Orthorhombic Eu2BN2F from first principles

The starting structure is that of Sr2BN2Cl (Pnma), with Sr replaced by Eu, and Cl replaced by F.

VASP relaxed the atoms and the lattice in PBE+U, with PBE PAW potentials (B, N, F, Eu), a 520 eV cutoff, Gaussian smearing of 0.05 eV, U = 6 eV on Eu f and 2×6×3 k-points along the computed cell's own vectors. The spins are collinear and spin–orbit coupling is left out, so no moment has an orbital part. An atom's moment is the part within a sphere round it, so the atoms' moments needn't add up to the cell's. In a test, a search of spin orders like the one below ended with antiparallel spins for three in four known antiferromagnets, and with parallel ones for seven in eight ferromagnets.

Computing times, on virtual CPUs of a shared Intel Xeon server
Method | k-points | Work | Runs | Total CPU time
PBE+U (VASP) | 2×6×3 | 1 cell of 24 atoms, relaxed | 6 | 49 h
A total includes any relaxation, mostly from another method's geometry, and further runs for band edges, spin states, other properties or references, whose cells and meshes can differ.

The PBE+U formation energy is against the pure elements, each relaxed by the same method. It includes the fitted corrections of Wang et al. (2021) that the Materials Project uses: −0.361 eV for each N and −0.462 eV for each F. In a test on known compounds, such values lay typically 0.05 eV per atom from measured enthalpies, and over 0.18 in one case of ten. It doesn't show whether the crystal is stable against other compounds.

Property | Method and value
Net spin moment of the 24-atom cell | PBE+U gives 56.00 μB
Formation energy | PBE+U gives −1.949 eV/atom
Volume | PBE+U gives 17.47 Å³ per atom

In PBE+U the state given has parallel spins, and a gap at the computed k-points. Its spins started with sizes of 7 μB on Eu. The crystal was first relaxed from a start with parallel spins, and two other patterns of signs were then tried at that geometry. The first state is the one given. The nearest other had antiparallel spins that cancel, and lay 4 meV per atom of Eu above it. So small a difference leaves the true order open. The relaxation kept the symmetry of the atoms and their starting spins. Any distortions of under 0.02 Å were then averaged out.

The crystal is orthorhombic, Pnma (No. 62), with a = 11.694 Å, b = 3.909 Å, c = 9.173 Å. These and the sites are of the conventional cell, and the computed one has 24 atoms.

Element | Site | Position | Spin moment in PBE+U (μB)
B | 4c | 0.1635, 3/4, 0.3454 | 0.00
N | 4c | 0.1981, 3/4, 0.2060 | −0.04
N | 4c | 0.1280, 3/4, 0.4852 | −0.05
F | 4c | 0.4388, 1/4, 0.3679 | −0.02
Eu | 4c | 0.0851, 1/4, 0.6465 | 6.73
Eu | 4c | 0.1489, 1/4, 0.0537 | 6.73